Tetragonal LaCeAl2O6 from first principles

LaCeAl2O6 was derived from CeAlO3 (Pm-3m) by relaxing it anew from a structure of space group I4/mcm, then replacing 50% of the Ce by La in an ordered pattern.

The geometry is from PBEsol (VASP, 520 eV cutoff) under symmetry constraints. Single-point runs followed with r2SCAN (VASP). Values from the machine-learned potential MACE-MPA-0 follow a separate relaxation.

Computing times, on virtual CPUs of a shared AMD EPYC server
Method | k-points | One run
PBEsol (VASP) | 8×8×8 | 3.2 min on 6 CPUs
r2SCAN (VASP) | 8×8×8 | 7.9 min on 8 CPUs
HSEsol (VASP) | 5×5×5 | 51 min on 16 CPUs
MACE-MPA-0 | n/a | under 1 s on 1 CPU
One run is the wall time to compute the 10-atom cell from scratch, at fixed geometry with those k-points, plus any analysis of its bands, orbitals and charges, which differs between methods.

The density of states is a broadened average over interpolated bands, and can be 20% or more from the value at the Fermi level itself. The spins were started parallel, and another order may lie lower.

The crystal is tetragonal, I-42m (No. 121), with a = 5.307 Å, c = 7.591 Å. Its sites are O 8i (0.215, 0.215, 0.252), 4c (0, 1/2, 0); Al 4d (0, 1/2, 1/4); La 2a (0, 0, 0); Ce 2b (0, 0, 1/2).

At 0 K, MACE-MPA-0 finds it unstable, with imaginary vibration at the zone centre (down to 48i cm⁻¹). Its PBEsol energy of mixing from CeAlO3 and LaAlO3 in the I4/mcm structure is +7 meV/atom.

Property | PBEsol | MACE-MPA-0 | r2SCAN
Band gap (eV) | 0.00 | n/a | 0.89
Formation energy (eV/atom) | −3.372 | −3.405 | n/a
Spin moment per atom (μB) | 0.10 | n/a | 0.10
Volume per atom (Å³) | 10.69 | 11.00 | n/a
Density of states within 0.4 eV of E_F (states/eV per atom) | 0.67 | n/a | n/a

It has no band gap in PBEsol, and the states at the Fermi level are mainly Ce f.